Computed properties of Ba2AuAlCl8 (P4mm)

Ba2AuAlCl8 was built from Ba2AuGaF8 (P4mm; itself made from BaSnF4 by substitution) by replacing F by Cl, then replacing Ga by Al.

Method
The geometry is from PBE+D3(BJ) (VASP, 450 eV cutoff) under symmetry constraints.

Computing times, on virtual CPUs of a shared server
Method | k-points | One run
PBE+D3(BJ) (VASP) | 6×6×2 | 2.9 min on 2 CPUs
One run is the wall time to compute the 12-atom cell from scratch, at fixed geometry with those k-points, plus any analysis of its bands, orbitals and charges, which differs between methods.

A machine-learned potential finds that this structure, once disturbed, distorts and gains at least 159 meV per atom. The density of states is a broadened average over interpolated bands, and can be 20% or more from the value at the Fermi level itself.

Structure
The crystal is tetragonal (P4mm). Its primitive cell in POSCAR format:
Ba2AuAlCl8
1.0
4.8624 0 0
0 4.8624 0
0 0 13.6292
Cl Al Ba Au
8 1 2 1
Direct
0 0.5 0.8612
0.5 0 0.8612
0.5 0 0.1218
0 0.5 0.1218
0 0.5 0.4969
0.5 0 0.4969
0 0 0.3066
0.5 0.5 0.6686
0 0 0.1445
0 0 0.6667
0.5 0.5 0.3729
0.5 0.5 0.8811

Properties
Property | PBE+D3(BJ)
Formation energy (eV/atom) | −1.665
Volume per atom (Å³) | 26.85
Density of states within 0.4 eV of E_F (states/eV per atom) | 0.10

It has no band gap in PBE+D3(BJ), and the states at the Fermi level are mainly Cl p and Au d.